Relaxed structures: Mo3RuCN

In Mo3RuCN, a fraction x of the Mo atoms was replaced by V. Every composition used one cell of 12 atoms with 6 of these sites, and the atoms and the lattice relaxed.

Mo3RuCN (C2), relaxed in r2SCAN (VASP):
{"group": "C2", "cell": {"a": 5.904, "b": 8.275, "c": 4.166, "beta": 134.87}, "sites": [["C", "2a", 0, 0.5107, 0], ["Mo", "2a", 0, 0.2555, 0], ["Mo", "2a", 0, 0.7645, 0], ["Mo", "2b", 0, 0.9992, 0.5], ["N", "2b", 0, 0.74, 0.5], ["Ru", "2b", 0, 0.4802, 0.5]]}

Mo3RuCN (C2), relaxed in PBEsol (Quantum ESPRESSO):
{"group": "C2", "cell": {"a": 5.859, "b": 8.205, "c": 4.134, "beta": 134.84}, "sites": [["C", "2a", 0, 0.5101, 0], ["Mo", "2a", 0, 0.2549, 0], ["Mo", "2a", 0, 0.7641, 0], ["Mo", "2b", 0, 0.9988, 0.5], ["N", "2b", 0, 0.7404, 0.5], ["Ru", "2b", 0, 0.4817, 0.5]]}

VMo2RuCN (Imm2), relaxed in r2SCAN (VASP):
{"group": "Imm2", "cell": {"a": 4.148, "b": 4.17, "c": 8.057}, "sites": [["C", "2a", 0, 0, 0.487], ["Mo", "2a", 0, 0, 0.7438], ["Mo", "2b", 0, 0.5, 0.5228], ["N", "2b", 0, 0.5, 0.259], ["Ru", "2b", 0, 0.5, 0.9988], ["V", "2a", 0, 0, 0.2386]]}

VMo2RuCN (started in Imm2), relaxed in PBEsol (Quantum ESPRESSO) (doubtful: this method may have relaxed the cell to another structure than the given one):
{"group": "C2", "cell": {"a": 5.83, "b": 8.007, "c": 4.117, "beta": 134.89}, "sites": [["C", "2a", 0, 0.5046, 0], ["Mo", "2a", 0, 0.7637, 0], ["Mo", "2b", 0, 0.5029, 0.5], ["N", "2b", 0, 0.2434, 0.5], ["Ru", "2b", 0, 0.9803, 0.5], ["V", "2a", 0, 0.2551, 0]]}

V2MoRuCN (C2), relaxed in r2SCAN (VASP):
{"group": "C2", "cell": {"a": 5.851, "b": 7.743, "c": 4.116, "beta": 134.65}, "sites": [["C", "2a", 0, 0.5029, 0], ["Mo", "2b", 0, 0.0183, 0.5], ["N", "2b", 0, 0.7476, 0.5], ["Ru", "2b", 0, 0.4761, 0.5], ["V", "2a", 0, 0.2459, 0], ["V", "2a", 0, 0.7592, 0]]}

V2MoRuCN (C2), relaxed in PBEsol (Quantum ESPRESSO):
{"group": "C2", "cell": {"a": 5.791, "b": 7.749, "c": 4.077, "beta": 134.7}, "sites": [["C", "2a", 0, 0.5063, 0], ["Mo", "2b", 0, 0.0102, 0.5], ["N", "2b", 0, 0.7446, 0.5], ["Ru", "2b", 0, 0.4761, 0.5], ["V", "2a", 0, 0.2495, 0], ["V", "2a", 0, 0.7634, 0]]}

V5MoRu2C2N2 (C2), relaxed in PBEsol (Quantum ESPRESSO):
{"group": "C2", "cell": {"a": 5.744, "b": 7.746, "c": 5.746, "beta": 90.25}, "sites": [["C", "4c", 0.2434, 0.7438, 0.2446], ["Mo", "2b", 0, 0.2397, 0.5], ["N", "2a", 0, 0.0016, 0], ["N", "2b", 0, 0.5061, 0.5], ["Ru", "2a", 0, 0.2703, 0], ["Ru", "2b", 0, 0.7756, 0.5], ["V", "2a", 0, 0.7482, 0], ["V", "4c", 0.2483, 0.9989, 0.2516], ["V", "4c", 0.2495, 0.4865, 0.2481]]}

V3RuCN (C2), relaxed in r2SCAN (VASP):
{"group": "C2", "cell": {"a": 5.749, "b": 7.751, "c": 4.03, "beta": 134.49}, "sites": [["C", "2a", 0, 0.5055, 0], ["N", "2b", 0, 0.2489, 0.5], ["Ru", "2b", 0, 0.975, 0.5], ["V", "2a", 0, 0.2512, 0], ["V", "2a", 0, 0.7627, 0], ["V", "2b", 0, 0.5067, 0.5]]}

V3RuCN (C2), relaxed in PBEsol (Quantum ESPRESSO):
{"group": "C2", "cell": {"a": 5.702, "b": 7.739, "c": 3.997, "beta": 134.5}, "sites": [["C", "2a", 0, 0.5053, 0], ["N", "2b", 0, 0.2491, 0.5], ["Ru", "2b", 0, 0.9791, 0.5], ["V", "2a", 0, 0.2531, 0], ["V", "2a", 0, 0.7609, 0], ["V", "2b", 0, 0.5025, 0.5]]}
